Relaxed structures: Zr2NbMoC4

One point defect at a time was put into Zr2NbMoC4: C vacancy (next to 2 Mo, 1 Nb and 3 Zr); Zr-on-Nb antisite. The perfect cell has 32 atoms. Its lattice was held, and the atoms relaxed.

A neutral C vacancy (next to 2 Mo, 1 Nb and 3 Zr) in Zr2NbMoC4 (C2/m), 32-atom cell, relaxed in PBE:
31
Lattice="-5.3632 -4.8185 -0.0063 -4.3999 1.6062 -5.4869 0.9634 -6.4246 -5.4807" pbc="T T T"
Zr -6.376 -6.422 -9.613
C -7.879 -8.025 -8.931
Nb -3.916 -4.815 -8.275
Nb -3.934 -8.038 -8.186
Nb -3.898 -1.592 -8.092
C -5.311 -9.636 -7.499
C -5.309 -6.426 -7.501
C -5.319 -3.206 -7.529
Zr -6.893 -8.05 -6.912
Zr -1.459 -6.423 -6.834
Zr -6.831 -4.813 -6.835
C -2.998 -4.825 -6.167
C -8.37 -3.201 -6.167
C -3.016 -1.607 -6.2
C -3.062 -8.033 -6.148
Mo -4.318 -6.268 -5.554
Mo -4.303 -9.785 -5.53
Mo -4.39 -3.256 -5.488
Mo -4.425 0.035 -5.493
C -0.439 -6.407 -4.789
C -5.802 -4.843 -4.803
C -5.77 -1.599 -4.806
Zr -1.998 -4.859 -4.075
Zr -7.27 -3.213 -4.117
Zr -2.051 -1.563 -4.113
C -3.485 -6.421 -3.469
C -3.481 -0.017 -3.458
C -3.49 -3.21 -3.446
Nb -4.893 -4.83 -2.789
C -0.927 -1.613 -2.058
Zr -2.431 -3.199 -1.382

A neutral Zr-on-Nb antisite in Zr2NbMoC4 (C2/m), 32-atom cell, relaxed in PBE:
{"group": "P-1", "cell": {"a": 7.21, "b": 7.214, "c": 8.499, "alpha": 75.34, "beta": 65.08, "gamma": 72.21}, "sites": [["C", "2i", 0.043, 0.2189, 0.3988], ["C", "2i", 0.0892, 0.651, 0.2159], ["C", "2i", 0.1623, 0.1, 0.028], ["C", "2i", 0.2099, 0.5265, 0.8495], ["C", "2i", 0.2904, 0.9742, 0.6502], ["C", "2i", 0.3434, 0.3977, 0.4713], ["C", "2i", 0.4126, 0.8501, 0.2779], ["C", "2i", 0.4601, 0.2754, 0.099], ["Mo", "2i", 0.1253, 0.3752, 0.1221], ["Mo", "2i", 0.376, 0.1233, 0.3762], ["Nb", "1d", 0.5, 0, 0], ["Nb", "2i", 0.251, 0.2492, 0.7508], ["Zr", "1g", 0, 0.5, 0.5], ["Zr", "2i", 0.0623, 0.9366, 0.3121], ["Zr", "2i", 0.1894, 0.8143, 0.9348], ["Zr", "2i", 0.3095, 0.6876, 0.5635], ["Zr", "2i", 0.4396, 0.5623, 0.186]]}
